Relaxed structures: Cu2InBSe4

In Cu2InBSe4, every In atom was replaced by Al, Ga, Tl or Bi. Each began in the structure of Cu2InBSe4, and the atoms and the lattice relaxed within its symmetry.

Cu2InBSe4 (Ama2), relaxed in PBEsol (VASP):
{"group": "Ama2", "cell": {"a": 7.73, "b": 7.784, "c": 10.75}, "sites": [["B", "4b", 0.25, 0.2438, 0.2487], ["Cu", "4a", 0, 0, 0.0128], ["Cu", "4b", 0.25, 0.2733, 0.7533], ["In", "4a", 0, 0, 0.4846], ["Se", "4b", 0.25, 0.0355, 0.1361], ["Se", "4b", 0.25, 0.4841, 0.1486], ["Se", "8c", 0.0266, 0.2762, 0.358]]}

Cu2AlBSe4 (Ama2), relaxed in PBEsol (VASP):
{"group": "Ama2", "cell": {"a": 7.628, "b": 7.622, "c": 10.46}, "sites": [["Al", "4a", 0, 0, 0.4883], ["B", "4b", 0.25, 0.2342, 0.2505], ["Cu", "4a", 0, 0, 0.009], ["Cu", "4b", 0.25, 0.2625, 0.7524], ["Se", "4b", 0.25, 0.0278, 0.1341], ["Se", "4b", 0.25, 0.4789, 0.137], ["Se", "8c", 0.0261, 0.2614, 0.3644]]}

Cu2GaBSe4 (Ama2), relaxed in r2SCAN (VASP):
{"group": "Ama2", "cell": {"a": 7.683, "b": 7.704, "c": 10.498}, "sites": [["B", "4b", 0.25, 0.2323, 0.2515], ["Cu", "4a", 0, 0, 0.0086], ["Cu", "4b", 0.25, 0.2599, 0.7501], ["Ga", "4a", 0, 0, 0.4882], ["Se", "4b", 0.25, 0.0283, 0.1352], ["Se", "4b", 0.25, 0.478, 0.1375], ["Se", "8c", 0.026, 0.2612, 0.3644]]}

Cu2TlBSe4 (Ama2), relaxed in PBEsol (VASP):
{"group": "Ama2", "cell": {"a": 7.694, "b": 7.822, "c": 10.99}, "sites": [["B", "4b", 0.25, 0.2492, 0.2482], ["Cu", "4a", 0, 0, 0.0125], ["Cu", "4b", 0.25, 0.2749, 0.7528], ["Se", "4b", 0.25, 0.0374, 0.1379], ["Se", "4b", 0.25, 0.4856, 0.1548], ["Se", "8c", 0.0258, 0.2821, 0.3551], ["Tl", "4a", 0, 0, 0.4836]]}

Cu2BiBSe4 (Ama2), relaxed in PBEsol (VASP):
{"group": "Ama2", "cell": {"a": 7.438, "b": 8.993, "c": 10.284}, "sites": [["B", "4b", 0.25, 0.2614, 0.2485], ["Bi", "4a", 0, 0, 0.4481], ["Cu", "4a", 0, 0, 0.0122], ["Cu", "4b", 0.25, 0.3331, 0.7781], ["Se", "4b", 0.25, 0.0575, 0.1508], ["Se", "4b", 0.25, 0.4627, 0.1485], ["Se", "8c", 0.0179, 0.2978, 0.3569]]}

Cu2GaBSe4 (Ama2), held on the lattice of Cu2InBSe4, relaxed in r2SCAN (VASP):
{"group": "Ama2", "cell": {"a": 7.805, "b": 7.862, "c": 10.779}, "sites": [["B", "4b", 0.25, 0.228, 0.2531], ["Cu", "4a", 0, 0, 0.0086], ["Cu", "4b", 0.25, 0.2623, 0.7491], ["Ga", "4a", 0, 0, 0.489], ["Se", "4b", 0.25, 0.0298, 0.1356], ["Se", "4b", 0.25, 0.4787, 0.1365], ["Se", "8c", 0.0268, 0.2591, 0.3641]]}

Cu2GaBSe4 (Ama2), held on the lattice of Cu2InBSe4, relaxed in PBEsol (VASP):
{"group": "Ama2", "cell": {"a": 7.722, "b": 7.787, "c": 10.762}, "sites": [["B", "4b", 0.25, 0.234, 0.2506], ["Cu", "4a", 0, 0, 0.0085], ["Cu", "4b", 0.25, 0.2626, 0.7509], ["Ga", "4a", 0, 0, 0.4881], ["Se", "4b", 0.25, 0.029, 0.1356], ["Se", "4b", 0.25, 0.4788, 0.1391], ["Se", "8c", 0.0256, 0.2624, 0.3635]]}
